Trigonal LiRuCl6 from first principles

LiRuCl6 was built from LiRuF6 (R-3) by replacing F by Cl.

Our DFT code relaxed the cell in r2SCAN, with our DFT code's soft PAW datasets, plane waves to 500 eV, Gaussian smearing of 0.1 eV. A copy was also relaxed with the hybrid HSE06 (our DFT code), PBEsol (our DFT code) and the machine-learned potential SevenNet-l3i5.

Computing times, on virtual CPUs of a shared AMD EPYC server
Method | k-points | One run
r2SCAN (our DFT code) | 7×7×7 | 2.1 min on 1 CPU
PBEsol (our DFT code) | 7×7×7 | 74 s on 1 CPU
M11 (VASP) | 4×4×4 | not given
HSE06 (our DFT code) | 7×7×7 | 56 s on 12 CPUs
SevenNet-l3i5 | n/a | under 1 s on 1 CPU
PBEsol+DMFT (w2dynamics) | 8×8×8 | not given
One run is the wall time to compute the 8-atom cell from scratch, at fixed geometry with those k-points, plus any analysis of its bands, orbitals and charges, which differs between methods. DMFT's k-points and times are for primitive cells, which can have fewer atoms, and one run covers its bands and all the iterations of its loop.

Bulk LiRuCl6 was computed with parallel spins. At its relaxed geometry under PBEsol, the lower of two antiparallel starts ends about 75 meV per magnetic atom lower, so the moment, gap and stability given are not the ground state's.

Trigonal, R-3 (No. 148, hexagonal axes), with a = 6.122 Å, c = 16.683 Å
Li 3a (0, 0, 0)
Cl 18f (0.0268, 0.3556, 0.2461)
Ru 3b (0, 0, 1/2)

Li has 6 Cl at 2.59 Å; Ru has 6 Cl at 2.31 Å.

At 0 K, r2SCAN finds no imaginary vibration at the zone centre, though HSE06 finds it unstable in this magnetic order.

Property | r2SCAN | HSE06 | PBEsol | SevenNet-l3i5
Band gap (eV) | 0.60 | 1.52 | 0.00 | n/a
Formation energy (eV/atom) | −0.967 | −0.819 | −0.800 | −0.747
Spin moment per atom (μB) | 0.38 | 0.38 | 0.35 | n/a
Volume per atom (Å³) | 22.56 | 23.65 | 21.29 | 22.86
Bulk modulus (GPa) | n/a | 13 | 17 | 12
Shear modulus (GPa) | n/a | 7 | 11 | 6
Debye temperature from elasticity (K) | n/a | 183 | 223 | 173
Highest TO phonon at Γ (cm⁻¹) | 349 | 359 | 349 | 314

In r2SCAN the valence edge is mainly Cl p; the conduction edge is mainly Ru d and Cl p. M11 typically makes a semiconductor's gap 4.2 eV too wide. The hybrid M11 in the program VASP disagrees on the band gap, giving 6.32 eV. Dynamical mean-field theory (PBEsol+DMFT in w2dynamics; U = 4.8 eV and J = 0.62 eV on Ru d; a static U of 4 eV on Cl p) describes the paramagnet at 600 K. Such results depend on U and J, and a gap is typically 0.6 eV off. The paramagnet is an insulator, whose states are 32% Ru d just below the gap and 70% just above. It has a gap of about 0.8 eV and unscreened d moments of up to 2.3 μB.